Relaxed structures: NbW3S8

A uniaxial stress strained NbW3S8 along [0001]. Positive strain is tensile. The atoms and the rest of the lattice relaxed, so that the only stress is the imposed one.

NbW3S8 (P-6m2), -2% uniaxial strain along [0001], relaxed in PBE+D3(BJ) (VASP):
{"group": "P-6m2", "cell": {"a": 3.191, "c": 23.606}, "sites": [["Nb", "1f", "2/3", "1/3", 0.5], ["S", "2h", "1/3", "2/3", 0.066], ["S", "2h", "1/3", "2/3", 0.4323], ["S", "2i", "2/3", "1/3", 0.1842], ["S", "2i", "2/3", "1/3", 0.316], ["W", "1e", "2/3", "1/3", 0], ["W", "2h", "1/3", "2/3", 0.2501]]}

NbW3S8 (P-6m2), -1% uniaxial strain along [0001], relaxed in PBE+D3(BJ) (VASP):
{"group": "P-6m2", "cell": {"a": 3.189, "c": 23.847}, "sites": [["Nb", "1f", "2/3", "1/3", 0.5], ["S", "2h", "1/3", "2/3", 0.0654], ["S", "2h", "1/3", "2/3", 0.4328], ["S", "2i", "2/3", "1/3", 0.1848], ["S", "2i", "2/3", "1/3", 0.3155], ["W", "1e", "2/3", "1/3", 0], ["W", "2h", "1/3", "2/3", 0.2502]]}

NbW3S8 (P-6m2), +1% uniaxial strain along [0001], relaxed in PBE+D3(BJ) (VASP):
{"group": "P-6m2", "cell": {"a": 3.187, "c": 24.329}, "sites": [["Nb", "1f", "2/3", "1/3", 0.5], ["S", "2h", "1/3", "2/3", 0.0643], ["S", "2h", "1/3", "2/3", 0.434], ["S", "2i", "2/3", "1/3", 0.1861], ["S", "2i", "2/3", "1/3", 0.3146], ["W", "1e", "2/3", "1/3", 0], ["W", "2h", "1/3", "2/3", 0.2504]]}

NbW3S8 (P-6m2), +2% uniaxial strain along [0001], relaxed in PBE+D3(BJ) (VASP):
{"group": "P-6m2", "cell": {"a": 3.186, "c": 24.57}, "sites": [["Nb", "1f", "2/3", "1/3", 0.5], ["S", "2h", "1/3", "2/3", 0.0637], ["S", "2h", "1/3", "2/3", 0.4345], ["S", "2i", "2/3", "1/3", 0.1868], ["S", "2i", "2/3", "1/3", 0.3142], ["W", "1e", "2/3", "1/3", 0], ["W", "2h", "1/3", "2/3", 0.2505]]}

NbW3S8 (P-6m2), +2% uniaxial strain along [0001], other dimensions held, relaxed in PBE+D3(BJ) (VASP):
{"group": "P-6m2", "cell": {"a": 3.189, "c": 24.57}, "sites": [["Nb", "1f", "2/3", "1/3", 0.5], ["S", "2h", "1/3", "2/3", 0.0637], ["S", "2h", "1/3", "2/3", 0.4346], ["S", "2i", "2/3", "1/3", 0.1869], ["S", "2i", "2/3", "1/3", 0.3142], ["W", "1e", "2/3", "1/3", 0], ["W", "2h", "1/3", "2/3", 0.2505]]}
